Relaxed structures: Cu7GaSi2

In Cu7GaSi2, one Ga atom in 5 was replaced by Li, Al or Pb. All runs used one cell of 50 atoms, in which the atoms and the lattice relaxed.

Cu7GaSi2 (I4/mmm), relaxed in PBEsol:
{"group": "I4/mmm", "cell": {"a": 3.966, "c": 16.496}, "sites": [["Cu", "2a", 0, 0, 0], ["Cu", "4d", 0, 0.5, 0.25], ["Cu", "8g", 0, 0.5, 0.0942], ["Ga", "2b", 0, 0, 0.5], ["Si", "4e", 0, 0, 0.1696]]}

Cu7GaSi2 (I4/mmm), relaxed in HSE06:
{"group": "I4/mmm", "cell": {"a": 4.043, "c": 16.602}, "sites": [["Cu", "2a", 0, 0, 0], ["Cu", "4d", 0, 0.5, 0.25], ["Cu", "8g", 0, 0.5, 0.0945], ["Ga", "2b", 0, 0, 0.5], ["Si", "4e", 0, 0, 0.1677]]}

Li substituting for Ga in Cu7GaSi2 (I4/mmm), 1 in 5, relaxed in r2SCAN:
{"group": "I4/m", "cell": {"a": 8.898, "c": 16.547}, "sites": [["Cu", "2b", 0, 0, 0.5], ["Cu", "4d", 0, 0.5, 0.25], ["Cu", "8g", 0, 0.5, 0.0939], ["Cu", "8h", 0.1006, 0.299, 0], ["Cu", "16i", 0.0981, 0.8006, 0.4052], ["Cu", "16i", 0.1016, 0.7986, 0.2497], ["Cu", "16i", 0.1035, 0.7935, 0.0935], ["Ga", "8h", 0.0985, 0.2986, 0.5], ["Li", "2a", 0, 0, 0], ["Si", "4e", 0, 0, 0.3289], ["Si", "16i", 0.0989, 0.2985, 0.168]]}

Li substituting for Ga in Cu7GaSi2 (I4/mmm), 1 in 5, relaxed in PBEsol:
{"group": "I4/m", "cell": {"a": 8.85, "c": 16.523}, "sites": [["Cu", "2b", 0, 0, 0.5], ["Cu", "4d", 0, 0.5, 0.25], ["Cu", "8g", 0, 0.5, 0.0941], ["Cu", "8h", 0.1006, 0.2993, 0], ["Cu", "16i", 0.0978, 0.8004, 0.405], ["Cu", "16i", 0.1017, 0.7985, 0.2497], ["Cu", "16i", 0.1024, 0.7957, 0.0936], ["Ga", "8h", 0.0994, 0.2988, 0.5], ["Li", "2a", 0, 0, 0], ["Si", "4e", 0, 0, 0.3283], ["Si", "16i", 0.0989, 0.2987, 0.1686]]}

Li substituting for Ga in Cu7GaSi2 (I4/mmm), 1 in 5, relaxed in HSE06:
{"group": "I4/m", "cell": {"a": 9.019, "c": 16.664}, "sites": [["Cu", "2b", 0, 0, 0.5], ["Cu", "4d", 0, 0.5, 0.25], ["Cu", "8g", 0, 0.5, 0.0946], ["Cu", "8h", 0.1015, 0.3006, 0], ["Cu", "16i", 0.0977, 0.8009, 0.4043], ["Cu", "16i", 0.1018, 0.7984, 0.2495], ["Cu", "16i", 0.104, 0.7923, 0.0941], ["Ga", "8h", 0.098, 0.2984, 0.5], ["Li", "2a", 0, 0, 0], ["Si", "4e", 0, 0, 0.3295], ["Si", "16i", 0.0989, 0.2985, 0.1668]]}

Al substituting for Ga in Cu7GaSi2 (I4/mmm), 1 in 5, relaxed in r2SCAN:
{"group": "I4/m", "cell": {"a": 8.913, "c": 16.514}, "sites": [["Al", "2a", 0, 0, 0], ["Cu", "2b", 0, 0, 0.5], ["Cu", "4d", 0, 0.5, 0.25], ["Cu", "8g", 0, 0.5, 0.0935], ["Cu", "8h", 0.0979, 0.2961, 0], ["Cu", "16i", 0.0997, 0.8009, 0.2506], ["Cu", "16i", 0.0998, 0.7987, 0.4069], ["Cu", "16i", 0.0998, 0.8008, 0.0949], ["Ga", "8h", 0.1015, 0.3008, 0.5], ["Si", "4e", 0, 0, 0.3325], ["Si", "16i", 0.0999, 0.3003, 0.1693]]}

Al substituting for Ga in Cu7GaSi2 (I4/mmm), 1 in 5, relaxed in PBEsol:
{"group": "I4/m", "cell": {"a": 8.867, "c": 16.497}, "sites": [["Al", "2a", 0, 0, 0], ["Cu", "2b", 0, 0, 0.5], ["Cu", "4d", 0, 0.5, 0.25], ["Cu", "8g", 0, 0.5, 0.0938], ["Cu", "8h", 0.0979, 0.2961, 0], ["Cu", "16i", 0.0996, 0.801, 0.2506], ["Cu", "16i", 0.0998, 0.7986, 0.4066], ["Cu", "16i", 0.1001, 0.8002, 0.0953], ["Ga", "8h", 0.1012, 0.3007, 0.5], ["Si", "4e", 0, 0, 0.332], ["Si", "16i", 0.0999, 0.3002, 0.17]]}

Al substituting for Ga in Cu7GaSi2 (I4/mmm), 1 in 5, relaxed in HSE06:
{"group": "I4/m", "cell": {"a": 9.044, "c": 16.584}, "sites": [["Al", "2a", 0, 0, 0], ["Cu", "2b", 0, 0, 0.5], ["Cu", "4d", 0, 0.5, 0.25], ["Cu", "8g", 0, 0.5, 0.0942], ["Cu", "8h", 0.0982, 0.2968, 0], ["Cu", "16i", 0.0996, 0.8013, 0.0952], ["Cu", "16i", 0.0998, 0.7989, 0.4062], ["Cu", "16i", 0.0999, 0.8008, 0.2505], ["Ga", "8h", 0.1014, 0.3007, 0.5], ["Si", "4e", 0, 0, 0.3336], ["Si", "16i", 0.0998, 0.3001, 0.1679]]}

Pb substituting for Ga in Cu7GaSi2 (I4/mmm), 1 in 5, relaxed in r2SCAN:
{"group": "I4/m", "cell": {"a": 8.986, "c": 16.556}, "sites": [["Cu", "2b", 0, 0, 0.5], ["Cu", "4d", 0, 0.5, 0.25], ["Cu", "8g", 0, 0.5, 0.0923], ["Cu", "8h", 0.1079, 0.3003, 0], ["Cu", "16i", 0.1004, 0.8065, 0.4019], ["Cu", "16i", 0.1013, 0.7955, 0.2484], ["Cu", "16i", 0.116, 0.7642, 0.0969], ["Ga", "8h", 0.0846, 0.2891, 0.5], ["Pb", "2a", 0, 0, 0], ["Si", "4e", 0, 0, 0.3229], ["Si", "16i", 0.0999, 0.298, 0.1671]]}

Pb substituting for Ga in Cu7GaSi2 (I4/mmm), 1 in 5, relaxed in PBEsol:
{"group": "I4/m", "cell": {"a": 8.945, "c": 16.505}, "sites": [["Cu", "2b", 0, 0, 0.5], ["Cu", "4d", 0, 0.5, 0.25], ["Cu", "8g", 0, 0.5, 0.0921], ["Cu", "8h", 0.1089, 0.3004, 0], ["Cu", "16i", 0.1005, 0.808, 0.4008], ["Cu", "16i", 0.1021, 0.7936, 0.2478], ["Cu", "16i", 0.1162, 0.7636, 0.0963], ["Ga", "8h", 0.0829, 0.2876, 0.5], ["Pb", "2a", 0, 0, 0], ["Si", "4e", 0, 0, 0.32], ["Si", "16i", 0.0997, 0.2977, 0.1671]]}

Pb substituting for Ga in Cu7GaSi2 (I4/mmm), 1 in 5, relaxed in HSE06:
{"group": "I4/m", "cell": {"a": 9.102, "c": 16.667}, "sites": [["Cu", "2b", 0, 0, 0.5], ["Cu", "4d", 0, 0.5, 0.25], ["Cu", "8g", 0, 0.5, 0.0931], ["Cu", "8h", 0.1073, 0.2995, 0], ["Cu", "16i", 0.0999, 0.8055, 0.4015], ["Cu", "16i", 0.1012, 0.7959, 0.2487], ["Cu", "16i", 0.1163, 0.7636, 0.0978], ["Ga", "8h", 0.085, 0.2889, 0.5], ["Pb", "2a", 0, 0, 0], ["Si", "4e", 0, 0, 0.3246], ["Si", "16i", 0.0998, 0.2974, 0.166]]}
